Zr4GaSnC2 (P-6m2)

The starting structure is a calculated one from the Open Quantum Materials Database.

Our DFT code relaxed the cell in r2SCAN, with our DFT code's soft PAW datasets, plane waves to 500 eV, Gaussian smearing of 0.1 eV. A copy was also relaxed with PBEsol (our DFT code) and the machine-learned potential PET-OMAD-S.

Computing times, on virtual CPUs of a shared Intel Xeon server
Method | k-points | One run
r2SCAN (our DFT code) | 12×12×3 | 1.8 min on 1 CPU
r2SCAN (VASP) | 12×12×3 | not given
PBEsol (our DFT code) | 12×12×3 | 54 s on 1 CPU
r2SCAN (our DFT code, second run) | 12×12×3 | 68 s on 1 CPU
HSE06 (our DFT code) | 11×11×3 | 1.7 min on 6 CPUs
HSE12s (our DFT code) | 11×11×3 | 1.8 min on 6 CPUs
PET-OMAD-S | n/a | under 1 s on 1 CPU
One run is the wall time to compute the 8-atom cell from scratch, at fixed geometry with those k-points, plus any analysis of its bands, orbitals and charges, which differs between methods.

The formation energy's elemental references include diamond-cubic C. The density of states is a broadened average over interpolated bands, and can be 20% or more from the value at the Fermi level itself.

The crystal is hexagonal (P-6m2). Its primitive cell in extended XYZ format, in Å:
8
Lattice="3.3562 0 0 -1.6781 2.9065 0 0 0 14.3765" pbc="T T T"
C 1.678 0.969 3.503
C 1.678 0.969 10.873
Ga 0 0 0
Zr 0 0 4.757
Zr 0 0 9.619
Zr 0 1.938 2.251
Zr 0 1.938 12.126
Sn 0 1.938 7.188

At 0 K, PBEsol finds no imaginary vibration at the zone centre.

Property | r2SCAN | PBEsol | PET-OMAD-S
Formation energy (eV/atom) | −0.896 | −0.855 | −0.853
Volume per atom (Å³) | 17.53 | 17.09 | 17.06
Bulk modulus (GPa) | n/a | 140 | 123
Density of states at E_F (states/eV per atom) | 0.29 | 0.30 | n/a
Shear modulus (GPa) | n/a | 96 | 79
Debye temperature from elasticity (K) | n/a | 473 | 429
Highest phonon at Γ (cm⁻¹) | n/a | 577 | 576

It has no band gap in r2SCAN, and the states at the Fermi level are mainly Zr d. It has none in HSE06 or HSE12s either.